Computed properties of HfScZr6Sb4P4 (Cm)

This crystal was modelled from HfZr3Sb2P2 (P3m1) by replacing 50% of the Hf by Sc in an ordered pattern.

Our DFT code relaxed the cell in r2SCAN, with our DFT code's soft PAW datasets, plane waves to 500 eV, Gaussian smearing of 0.1 eV. That geometry also served for the hybrid HSE06 (our DFT code). A copy was also relaxed with PBEsol (our DFT code).

Computing times, on virtual CPUs of a shared AMD EPYC server
Method | k-points | One run
r2SCAN (our DFT code) | 8×8×8 | 3.1 min on 8 CPUs
r2SCAN (VASP) | 8×8×8 | not given
PBEsol (our DFT code) | 8×8×8 | 3 min on 4 CPUs
r2SCAN+SOC (our DFT code) | 8×8×8 | 2.5 min on 16 CPUs
HSE06 (our DFT code) | 8×8×8 | 3.1 min on 16 CPUs
HISS (our DFT code) | 8×8×8 | 3.2 min on 16 CPUs
One run is the wall time to compute the 16-atom cell from scratch, at fixed geometry with those k-points, plus any analysis of its bands, orbitals and charges, which differs between methods.

The formation energy's elemental references include orthorhombic P. HSE06 tends to make a metal's bands too wide and its moments too large, so a GGA is often nearer to measurement. The density of states is a broadened average over interpolated bands, and can be 20% or more from the value at the Fermi level itself.

data_HfScZr6Sb4P4
_symmetry_space_group_name_H-M 'Cm'
_symmetry_Int_Tables_number 8
_cell_length_a 27.466
_cell_length_b 3.836
_cell_length_c 6.651
_cell_angle_alpha 90
_cell_angle_beta 103.99
_cell_angle_gamma 90
loop_
_atom_site_label
_atom_site_fract_x
_atom_site_fract_y
_atom_site_fract_z
P1 0.6983 0 0.0318
P2 0.1986 0 0.5319
P3 0.9503 0 0.2842
P4 0.45 0 0.7822
Zr1 0.1465 0 0.1476
Zr2 0.6468 0 0.6463
Zr3 0.2501 0 0.9166
Zr4 0.7501 0 0.4166
Zr5 0.3973 0 0.0644
Zr6 0.8967 0 0.5619
Sb1 0.3236 0 0.3228
Sb2 0.8239 0 0.8239
Sb3 0.0734 0 0.7394
Sb4 0.5738 0 0.2421
Sc1 0.0021 0 0.0022
Hf1 0.5004 0 0.5011

Formation energy (eV/atom): r2SCAN gives −1.281, PBEsol gives −1.211
Volume per atom (Å³): r2SCAN gives 21.25, PBEsol gives 20.55
Density of states within 0.4 eV of E_F (states/eV per atom): r2SCAN gives 0.37, HSE06 gives 0.30, PBEsol gives 0.40

It has no band gap in r2SCAN, and the states at the Fermi level are mainly Zr d. It has none in HSE06 or HISS either.

At 0 K, the machine-learned potential PET-OMAD-S finds no imaginary vibration in a supercell of 64 atoms.